Relaxed structures: CaAuBi

Films of CaAuBi with (110) faces were cut to different thicknesses. Each has the bulk's composition, and bare surfaces. The in-plane lattice was held at the bulk's, and all atoms relaxed.

CaAuBi (F-43m), relaxed in r2SCAN+SOC:
{"group": "F-43m", "cell": {"a": 6.908}, "sites": [["Au", "4c", 0.25, 0.25, 0.25], ["Bi", "4b", 0, 0, 0.5], ["Ca", "4a", 0, 0, 0]]}

The (110) surface of CaAuBi (F-43m), 4.8 Å film, relaxed in r2SCAN:
6
Lattice="6.9078 0 0 0 4.8845 0 0 0 15.4214" pbc="T T F"
Bi 6.831 2.442 6.44
Ca 3.464 2.442 6.523
Au 5.248 0 6.651
Au 1.794 2.442 8.77
Ca 0.01 0 8.899
Bi 3.377 0 8.981

The (110) surface of CaAuBi (F-43m), 4.8 Å film, relaxed in PBEsol:
6
Lattice="6.8479 0 0 0 4.8422 0 0 0 15.4214" pbc="T T F"
Ca 3.431 2.421 6.503
Bi 6.774 2.421 6.467
Au 5.203 0 6.67
Au 1.779 2.421 8.751
Ca 0.007 0 8.918
Bi 3.35 0 8.954

The (110) surface of CaAuBi (F-43m), 4.8 Å film, relaxed in r2SCAN+SOC:
6
Lattice="6.9087 0 0 0 4.8852 0 0 0 15.4214" pbc="T T F"
Bi 6.846 2.443 6.417
Ca 3.477 2.443 6.525
Au 5.222 0 6.661
Au 1.768 2.443 8.76
Ca 0.023 0 8.897
Bi 3.391 0 9.004

The (110) surface of CaAuBi (F-43m), 9.7 Å film, relaxed in r2SCAN:
12
Lattice="6.9078 0 0 0 4.8845 0 0 0 20.2643" pbc="T T F"
Bi 0.009 2.442 6.295
Au 5.403 0 6.594
Ca 3.529 2.442 6.578
Bi 3.355 0 8.841
Au 1.597 2.442 8.816
Ca 6.83 0 9.026
Ca 3.376 2.442 11.239
Au 5.051 0 11.448
Bi 6.809 2.442 11.424
Ca 0.075 0 13.686
Au 1.949 2.442 13.671
Bi 3.463 0 13.969

The (110) surface of CaAuBi (F-43m), 9.7 Å film, relaxed in PBEsol:
12
Lattice="6.8479 0 0 0 4.8422 0 0 0 20.2643" pbc="T T F"
Bi 0.001 2.421 6.359
Au 5.318 0 6.642
Ca 3.477 2.421 6.578
Au 1.614 2.421 8.845
Bi 3.341 0 8.862
Ca 6.792 0 9.022
Ca 3.368 2.421 11.242
Au 5.038 0 11.419
Bi 6.765 2.421 11.402
Au 1.894 2.421 13.622
Ca 0.053 0 13.686
Bi 3.425 0 13.905

The (110) surface of CaAuBi (F-43m), 9.7 Å film, relaxed in r2SCAN+SOC:
12
Lattice="6.9087 0 0 0 4.8852 0 0 0 20.2643" pbc="T T F"
Bi 0.012 2.443 6.311
Au 5.35 0 6.597
Ca 3.527 2.443 6.562
Au 1.624 2.443 8.829
Bi 3.368 0 8.863
Ca 6.845 0 8.999
Ca 3.39 2.443 11.266
Au 5.078 0 11.436
Bi 6.823 2.443 11.401
Ca 0.073 0 13.702
Au 1.896 2.443 13.667
Bi 3.466 0 13.953

The (110) surface of CaAuBi (F-43m), 14.5 Å film, relaxed in r2SCAN:
18
Lattice="6.9078 0 0 0 4.8845 0 0 0 25.1072" pbc="T T F"
Bi 0.067 2.442 6.263
Au 5.455 0 6.555
Ca 3.586 2.442 6.577
Bi 3.39 0 8.845
Au 1.639 2.442 8.816
Ca 6.877 0 8.973
Ca 3.351 2.442 11.298
Au 5.09 0 11.36
Bi 6.811 2.442 11.351
Au 1.636 2.442 13.747
Bi 3.357 0 13.756
Ca 6.805 0 13.809
Ca 3.423 2.442 16.134
Au 5.093 0 16.291
Bi 6.844 2.442 16.262
Ca 0.132 0 18.531
Au 2.001 2.442 18.552
Bi 3.52 0 18.844

The (110) surface of CaAuBi (F-43m), 14.5 Å film, relaxed in PBEsol:
18
Lattice="6.8479 0 0 0 4.8422 0 0 0 25.1072" pbc="T T F"
Bi 0.047 2.421 6.351
Au 5.353 0 6.637
Ca 3.52 2.421 6.59
Bi 3.37 0 8.882
Au 1.651 2.421 8.861
Ca 6.833 0 9
Ca 3.343 2.421 11.317
Au 5.063 0 11.365
Bi 6.771 2.421 11.358
Bi 3.347 0 13.749
Au 1.639 2.421 13.742
Ca 6.767 0 13.79
Ca 3.409 2.421 16.107
Au 5.075 0 16.246
Bi 6.794 2.421 16.225
Ca 0.096 0 18.517
Au 1.929 2.421 18.47
Bi 3.471 0 18.756

The (110) surface of CaAuBi (F-43m), 14.5 Å film, relaxed in r2SCAN+SOC:
18
Lattice="6.9087 0 0 0 4.8852 0 0 0 25.1072" pbc="T T F"
Bi 0.059 2.443 6.284
Ca 3.566 2.443 6.542
Au 5.378 0 6.556
Au 1.66 2.443 8.824
Bi 3.402 0 8.86
Ca 6.883 0 8.945
Ca 3.375 2.443 11.305
Bi 6.838 2.443 11.343
Au 5.111 0 11.354
Bi 3.384 0 13.765
Ca 6.829 0 13.802
Au 1.657 2.443 13.753
Ca 3.429 2.443 16.162
Bi 6.856 2.443 16.248
Au 5.114 0 16.283
Ca 0.111 0 18.565
Au 1.924 2.443 18.552
Bi 3.513 0 18.823

The (110) surface of CaAuBi (F-43m), 19.4 Å film, relaxed in r2SCAN:
24
Lattice="6.9078 0 0 0 4.8845 0 0 0 29.95" pbc="T T F"
Bi 0.096 2.442 6.243
Au 5.486 0 6.533
Ca 3.617 2.442 6.563
Bi 3.411 0 8.83
Au 1.662 2.442 8.798
Ca 6.899 0 8.956
Au 5.103 0 11.335
Ca 3.371 2.442 11.285
Bi 6.839 2.442 11.327
Bi 3.375 0 13.749
Au 1.66 2.442 13.749
Ca 6.835 0 13.76
Au 5.114 0 16.201
Ca 3.381 2.442 16.19
Bi 6.829 2.442 16.201
Bi 3.385 0 18.623
Au 1.649 2.442 18.615
Ca 6.825 0 18.665
Ca 3.445 2.442 20.994
Bi 6.865 2.442 21.12
Au 5.116 0 21.152
Ca 0.164 0 23.387
Au 2.032 2.442 23.417
Bi 3.55 0 23.707

The (110) surface of CaAuBi (F-43m), 19.4 Å film, relaxed in PBEsol:
24
Lattice="6.8479 0 0 0 4.8422 0 0 0 29.95" pbc="T T F"
Bi 0.071 2.421 6.353
Au 5.376 0 6.641
Ca 3.544 2.421 6.592
Bi 3.389 0 8.887
Au 1.672 2.421 8.864
Ca 0.005 0 9.005
Ca 3.359 2.421 11.326
Au 5.075 0 11.362
Bi 6.795 2.421 11.355
Bi 3.358 0 13.759
Ca 6.788 0 13.77
Au 1.655 2.421 13.761
Au 5.079 0 16.189
Ca 3.364 2.421 16.18
Bi 6.782 2.421 16.191
Bi 3.371 0 18.595
Ca 6.783 0 18.624
Au 1.651 2.421 18.588
Ca 3.429 2.421 20.945
Au 5.096 0 21.086
Bi 6.813 2.421 21.063
Au 1.952 2.421 23.309
Ca 0.12 0 23.358
Bi 3.495 0 23.597

The (110) surface of CaAuBi (F-43m), 19.4 Å film, relaxed in r2SCAN+SOC:
24
Lattice="6.9087 0 0 0 4.8852 0 0 0 29.95" pbc="T T F"
Bi 0.08 2.443 6.264
Au 5.399 0 6.529
Ca 3.59 2.443 6.521
Bi 3.418 0 8.842
Au 1.68 2.443 8.803
Ca 6.901 0 8.92
Au 5.125 0 11.325
Ca 3.392 2.443 11.288
Bi 6.86 2.443 11.318
Au 1.672 2.443 13.746
Bi 3.395 0 13.751
Ca 6.85 0 13.758
Au 5.126 0 16.204
Ca 3.396 2.443 16.192
Bi 6.849 2.443 16.199
Bi 3.405 0 18.632
Au 1.67 2.443 18.625
Ca 6.846 0 18.662
Ca 3.446 2.443 21.03
Au 5.134 0 21.147
Bi 6.873 2.443 21.108
Ca 0.135 0 23.429
Au 1.945 2.443 23.421
Bi 3.534 0 23.686
